Crystal record: Hf2Zr2S7Se (P3m1)

The starting structure is that of HfS2 (P-3m1), with 1/8 of the S replaced by Se and 1/2 of the Hf replaced by Zr in one ordered arrangement.

Structure relaxed by HSE06+D3 in the program VASP. Relaxed separately: r2SCAN+D3(BJ) (VASP) and the machine-learned potential MACE-MPA-0+D3(BJ).

Computing times, on virtual CPUs of a shared Intel Xeon server
Method | k-points | One run
HSE06+D3 (VASP) | 4×4×1 | 6.5 min on 6 CPUs
r2SCAN+D3(BJ) (VASP) | 8×8×1 | 4.1 min on 1 CPU
mTASK (VASP) | 8×8×1 | 3.7 min on 1 CPU
r2SCAN (VASP) | 8×8×1 | 21 min on 1 CPU
HSE12 (VASP) | 4×4×1 | 5.9 min on 6 CPUs
MACE-MPA-0+D3(BJ) | n/a | under 1 s on 1 CPU
One run is the wall time to compute the 12-atom cell from scratch, at fixed geometry with those k-points, plus any analysis of its bands, orbitals and charges, which differs between methods. Semilocal runs correct the energies, forces and stresses of HSE06+D3 (VASP) and HSE12 (VASP) for a coarse k-mesh, and a single run's time leaves them out.

The formation energy's elemental references include the S8 molecule. HSE06+D3 (VASP): In tests on layered crystals, this functional mostly had a layer's own lattice within 1%, but put the layers 2 to 3% too far apart. The HSE06+D3 k-mesh is coarse, which can put its gap about 0.05 eV off.

The crystal is trigonal (P3m1). Its primitive cell in POSCAR format:
Hf2Zr2S7Se
1.0
0 1.826 -3.1628
0 1.826 3.1628
24.2376 0 0
S Se Zr Hf
7 1 2 2
Direct
0.6667 0.3333 0.1931
0.6667 0.3333 0.4422
0.3333 0.6667 0.312
0.6667 0.3333 0.6901
0.3333 0.6667 0.5591
0.6667 0.3333 0.9368
0.3333 0.6667 0.807
0.3333 0.6667 0.0629
0 0 0.9953
0 0 0.2526
0 0 0.5006
0 0 0.7485

Property | HSE06+D3 | r2SCAN+D3(BJ) | MACE-MPA-0+D3(BJ)
Band gap (eV) | 1.17 | 0.77 | n/a
Formation energy (eV/atom) | n/a | −1.842 | −1.632
Volume per atom (Å³) | 23.33 | 22.78 | 22.17
Bulk modulus (GPa) | n/a | n/a | 43
Harmonic-mean electron mass (m_e) | 0.646 | 0.691 | n/a

In HSE06+D3 the gap is indirect; the valence edge is mainly Se p and S p; the conduction edge is mainly Zr d. Rev-vdW-DF2 in the program VASP disagrees on the band gap, giving 0.34 eV. LDA in the program GPAW disagrees on the band gap, giving 0.36 eV.

At 0 K, MACE-MPA-0+D3(BJ) finds no imaginary vibration in a supercell of 48 atoms.